Relaxed structures: V4ZnAlC2

Films of V4ZnAlC2 with (11-20) faces were cut to different thicknesses. Each has the bulk's composition, and bare surfaces. The in-plane lattice was held at the bulk's, and all atoms relaxed.

The (11-20) surface of V4ZnAlC2 (P-6m2), 4.3 Å film, relaxed in r2SCAN:
24
Lattice="13.0427 0 0 0 5.0165 0 0 0 15.8865" pbc="T T F"
C 3.256 4.186 6.476
C 9.787 4.186 6.476
Al 6.521 0.995 6.595
Zn 0 2.353 6.67
V 1.989 0.589 6.803
V 11.053 0.589 6.803
V 4.479 2.728 6.784
V 8.563 2.728 6.784
V 4.346 0.063 7.943
V 8.697 0.063 7.943
C 3.23 1.681 7.943
C 9.813 1.681 7.943
V 2.209 3.36 7.943
V 10.834 3.36 7.943
Al 6.521 3.692 7.943
Zn 0 4.575 7.943
V 1.989 0.589 9.083
V 11.053 0.589 9.083
V 4.479 2.728 9.103
V 8.563 2.728 9.103
Zn 0 2.353 9.217
Al 6.521 0.995 9.291
C 3.256 4.186 9.411
C 9.787 4.186 9.411

The (11-20) surface of V4ZnAlC2 (P-6m2), 4.3 Å film, relaxed in PBEsol:
24
Lattice="12.9368 0 0 0 5.0009 0 0 0 15.8865" pbc="T T F"
C 3.225 4.174 6.485
C 9.712 4.174 6.485
Al 6.468 0.967 6.588
Zn 0 2.379 6.653
V 1.966 0.602 6.806
V 10.971 0.602 6.806
V 4.438 2.705 6.788
V 8.499 2.705 6.788
V 4.305 0.056 7.943
V 8.632 0.056 7.943
C 3.199 1.674 7.943
C 9.737 1.674 7.943
V 2.183 3.349 7.943
V 10.754 3.349 7.943
Al 6.468 3.657 7.943
Zn 0 4.583 7.943
V 1.966 0.602 9.08
V 10.971 0.602 9.08
V 4.438 2.705 9.098
V 8.499 2.705 9.098
Zn 0 2.379 9.234
Al 6.468 0.967 9.299
C 3.225 4.174 9.402
C 9.712 4.174 9.402

The (11-20) surface of V4ZnAlC2 (P-6m2), 5.8 Å film, relaxed in r2SCAN:
32
Lattice="13.0427 0 0 0 5.0165 0 0 0 17.3298" pbc="T T F"
V 2.279 0.806 6.533
V 10.763 0.806 6.533
C 3.21 4.164 6.476
C 9.833 4.164 6.476
Al 6.521 0.955 6.62
V 4.329 2.595 6.575
V 8.714 2.595 6.575
Zn 0 2.202 7.044
Zn 0 4.832 7.647
V 4.357 0.039 7.908
V 8.686 0.039 7.908
Al 6.521 3.433 7.882
C 3.274 1.716 7.953
C 9.769 1.716 7.953
V 2.178 3.363 7.96
V 10.865 3.363 7.96
V 2.178 0.855 9.37
Al 6.521 0.925 9.448
V 10.865 0.855 9.37
V 4.357 2.547 9.422
V 8.686 2.547 9.422
C 3.274 4.224 9.377
C 9.769 4.224 9.377
Zn 0 2.324 9.682
Zn 0 4.71 10.286
Al 6.521 3.464 10.71
V 4.329 0.087 10.754
V 8.714 0.087 10.754
V 2.279 3.314 10.797
V 10.763 3.314 10.797
C 3.21 1.656 10.854
C 9.833 1.656 10.854

The (11-20) surface of V4ZnAlC2 (P-6m2), 5.8 Å film, relaxed in PBEsol:
32
Lattice="12.9368 0 0 0 5.0009 0 0 0 17.3298" pbc="T T F"
C 3.183 4.158 6.484
C 9.754 4.158 6.484
V 2.243 0.792 6.556
V 10.694 0.792 6.556
Al 6.468 0.934 6.597
V 4.312 2.604 6.597
V 8.625 2.604 6.597
Zn 0 2.195 7.07
Zn 0 4.81 7.639
V 4.322 0.035 7.921
V 8.615 0.035 7.921
C 3.254 1.711 7.944
C 9.683 1.711 7.944
Al 6.468 3.42 7.892
V 2.162 3.358 7.982
V 10.775 3.358 7.982
V 2.162 0.858 9.348
V 10.775 0.858 9.348
Al 6.468 0.92 9.437
V 4.322 2.535 9.409
V 8.615 2.535 9.409
C 3.254 4.212 9.386
C 9.683 4.212 9.386
Zn 0 2.309 9.691
Zn 0 4.695 10.26
V 4.312 0.104 10.733
V 8.625 0.104 10.733
Al 6.468 3.434 10.733
C 3.183 1.657 10.845
C 9.754 1.657 10.845
V 2.243 3.292 10.774
V 10.694 3.292 10.774

The (11-20) surface of V4ZnAlC2 (P-6m2), 7.2 Å film, relaxed in r2SCAN:
40
Lattice="13.0427 0 0 0 5.0165 0 0 0 18.7731" pbc="T T F"
V 2.247 0.771 6.537
V 10.795 0.771 6.537
C 3.218 4.152 6.461
C 9.825 4.152 6.461
Al 6.521 0.925 6.6
V 4.337 2.591 6.589
V 8.705 2.591 6.589
Zn 0 2.251 6.841
V 4.353 0.035 7.896
V 8.689 0.035 7.896
C 3.244 1.7 7.935
C 9.798 1.7 7.935
V 2.156 3.351 7.912
Al 6.521 3.412 7.913
V 10.886 3.351 7.912
Zn 0 4.927 7.941
V 2.18 0.852 9.387
Al 6.521 0.871 9.387
V 10.863 0.852 9.387
Zn 0 2.516 9.387
V 4.345 2.526 9.387
V 8.698 2.526 9.387
C 3.239 4.199 9.387
C 9.803 4.199 9.387
C 3.244 1.7 10.839
C 9.798 1.7 10.839
Zn 0 4.927 10.832
V 4.353 0.035 10.877
V 8.689 0.035 10.877
V 2.156 3.351 10.861
Al 6.521 3.412 10.86
V 10.886 3.351 10.861
Zn 0 2.251 11.932
V 2.247 0.771 12.236
V 10.795 0.771 12.236
Al 6.521 0.925 12.173
V 4.337 2.591 12.185
V 8.705 2.591 12.185
C 3.218 4.152 12.312
C 9.825 4.152 12.312

The (11-20) surface of V4ZnAlC2 (P-6m2), 7.2 Å film, relaxed in PBEsol:
40
Lattice="12.9368 0 0 0 5.0009 0 0 0 18.7731" pbc="T T F"
C 3.198 4.15 6.469
C 9.739 4.15 6.469
V 2.177 0.739 6.588
V 10.76 0.739 6.588
Al 6.468 0.9 6.59
V 4.322 2.6 6.613
V 8.615 2.6 6.613
Zn 0 2.285 6.837
V 4.316 0.031 7.908
V 8.62 0.031 7.908
C 3.22 1.69 7.924
C 9.716 1.69 7.924
V 2.143 3.345 7.927
V 10.793 3.345 7.927
Al 6.468 3.398 7.918
Zn 0 4.919 7.966
V 2.168 0.85 9.387
Al 6.468 0.872 9.387
V 10.769 0.85 9.387
Zn 0 2.495 9.387
V 4.303 2.511 9.387
V 8.633 2.511 9.387
C 3.222 4.185 9.387
C 9.715 4.185 9.387
C 3.22 1.69 10.849
C 9.716 1.69 10.849
V 2.143 3.345 10.846
V 10.793 3.345 10.846
Zn 0 4.919 10.807
V 4.316 0.031 10.865
V 8.62 0.031 10.865
Al 6.468 3.398 10.855
Zn 0 2.285 11.937
V 2.177 0.739 12.186
V 10.76 0.739 12.186
Al 6.468 0.9 12.184
V 4.322 2.6 12.16
V 8.615 2.6 12.16
C 3.198 4.15 12.304
C 9.739 4.15 12.304
